Relaxed structures: MnFe2

In MnFe2, every Fe atom was replaced by Ni or Pd. Each began in the structure of MnFe2, and the atoms and the lattice relaxed within its symmetry.

MnFe2 (Cmcm), relaxed in PBEsol:
{"group": "Cmcm", "cell": {"a": 2.44, "b": 12.682, "c": 3.861}, "sites": [["Fe", "4c", 0, 0.222, 0.25], ["Fe", "4c", 0, 0.4437, 0.75], ["Mn", "4c", 0, 0.1115, 0.75]]}

MnFe2 (Cmcm), relaxed in HSE06:
{"group": "Cmcm", "cell": {"a": 2.434, "b": 12.608, "c": 3.81}, "sites": [["Fe", "4c", 0, 0.2218, 0.25], ["Fe", "4c", 0, 0.4431, 0.75], ["Mn", "4c", 0, 0.1112, 0.75]]}

MnPd2 (Cmcm), spin-polarized, not the ground state, relaxed in r2SCAN:
{"group": "Cmcm", "cell": {"a": 2.895, "b": 13.821, "c": 4.514}, "sites": [["Mn", "4c", 0, 0.1047, 0.75], ["Pd", "4c", 0, 0.2346, 0.25], ["Pd", "4c", 0, 0.4393, 0.75]]}

MnPd2 (Cmcm), spin-polarized, not the ground state, relaxed in HSE06:
{"group": "Cmcm", "cell": {"a": 2.955, "b": 13.811, "c": 4.533}, "sites": [["Mn", "4c", 0, 0.1041, 0.75], ["Pd", "4c", 0, 0.2361, 0.25], ["Pd", "4c", 0, 0.4381, 0.75]]}

MnPd2 (Cmcm), held on the lattice of MnFe2, spin-polarized, relaxed in PBEsol:
{"group": "Cmcm", "cell": {"a": 2.44, "b": 12.682, "c": 3.862}, "sites": [["Mn", "4c", 0, 0.1119, 0.75], ["Pd", "4c", 0, 0.2224, 0.25], ["Pd", "4c", 0, 0.4458, 0.75]]}

MnPd2 (Cmcm), held on the lattice of MnFe2, spin-polarized, relaxed in r2SCAN (doubtful):
{"group": "Cmcm", "cell": {"a": 2.446, "b": 12.71, "c": 3.868}, "sites": [["Mn", "4c", 0, 0.1104, 0.75], ["Pd", "4c", 0, 0.2243, 0.25], ["Pd", "4c", 0, 0.4436, 0.75]]}

MnPd2 (Cmcm), held on the lattice of MnFe2, spin-polarized, relaxed in HSE06 (doubtful):
{"group": "Cmcm", "cell": {"a": 2.433, "b": 12.608, "c": 3.811}, "sites": [["Mn", "4c", 0, 0.1108, 0.75], ["Pd", "4c", 0, 0.2243, 0.25], ["Pd", "4c", 0, 0.4433, 0.75]]}
